MgCuP (P-62m)

MgCuP was built from MgAgP (P-62m; itself made from CaAgP by substitution) by replacing Ag by Cu.

Method
We optimised the atoms and lattice with plane-wave PBE in our DFT code, keeping the symmetry. For comparison we relaxed it with the machine-learned potential PET-OMat-S.

Computing times, on virtual CPUs of a shared Intel Xeon (Granite Rapids) server
Method | k-points | One run
PBE (our DFT code) | 5×5×8 | 63 s on 1 CPU
r2SCAN (VASP) | 5×5×8 | not given
PET-OMat-S | n/a | under 1 s on 1 CPU
One run is the wall time to compute the 9-atom cell from scratch, at fixed geometry with those k-points, plus any analysis of its bands, orbitals and charges, which differs between methods.

The density of states is a broadened average over interpolated bands, and can be 20% or more from the value at the Fermi level itself. The formation energy's elemental references include orthorhombic P.

Properties
Formation energy (eV/atom): PBE gives −0.440, PET-OMat-S gives −0.430
Volume per atom (Å³): PBE gives 14.90, PET-OMat-S gives 14.86
Bulk modulus (GPa): PBE gives 94, PET-OMat-S gives 95
Density of states at E_F (states/eV per atom): PBE gives 0.03
Shear modulus (GPa): PBE gives 47, PET-OMat-S gives 48
Highest phonon at Γ (cm⁻¹): PBE gives 316, PET-OMat-S gives 320

It has no band gap in PBE, and the states at the Fermi level are mainly Mg s and P p.

Experiment
A sample of this composition has been made, with a cell that fits Pnma (Mewis, 1979).

Stability
At 0 K, PBE finds no imaginary vibration at the zone centre.

Structure
data_MgCuP
_symmetry_space_group_name_H-M 'P-62m'
_symmetry_Int_Tables_number 189
_cell_length_a 6.366
_cell_length_b 6.366
_cell_length_c 3.822
_cell_angle_alpha 90
_cell_angle_beta 90
_cell_angle_gamma 120
loop_
_atom_site_label
_atom_site_fract_x
_atom_site_fract_y
_atom_site_fract_z
Mg1 0 0.5889 0.5
P1 0 0 0.5
P2 0.3333 0.6667 0
Cu1 0 0.2516 0